Relaxed structures: FeAu7

In FeAu7, every Fe atom was replaced by Nb, Mo or Ta. Each began in the structure of FeAu7, and the atoms and the lattice relaxed within its symmetry.

FeAu7 (Im-3m), spin-polarized, unstable to distortion according to a learned potential, relaxed in PBE (Quantum ESPRESSO):
{"group": "Im-3m", "cell": {"a": 6.535}, "sites": [["Au", "6b", 0, 0, 0.5], ["Au", "8c", 0.25, 0.25, 0.25], ["Fe", "2a", 0, 0, 0]]}

NbAu7 (Im-3m), unstable to distortion according to a learned potential, relaxed in PBE (Quantum ESPRESSO):
{"group": "Im-3m", "cell": {"a": 6.601}, "sites": [["Au", "6b", 0, 0, 0.5], ["Au", "8c", 0.25, 0.25, 0.25], ["Nb", "2a", 0, 0, 0]]}

MoAu7 (Im-3m), spin-polarized, unstable to distortion according to a learned potential, relaxed in PBE (Quantum ESPRESSO):
{"group": "Im-3m", "cell": {"a": 6.612}, "sites": [["Au", "6b", 0, 0, 0.5], ["Au", "8c", 0.25, 0.25, 0.25], ["Mo", "2a", 0, 0, 0]]}

NbAu7 (Im-3m), held on the lattice of FeAu7, relaxed in PBE (Quantum ESPRESSO):
{"group": "Im-3m", "cell": {"a": 6.535}, "sites": [["Au", "6b", 0, 0, 0.5], ["Au", "8c", 0.25, 0.25, 0.25], ["Nb", "2a", 0, 0, 0]]}
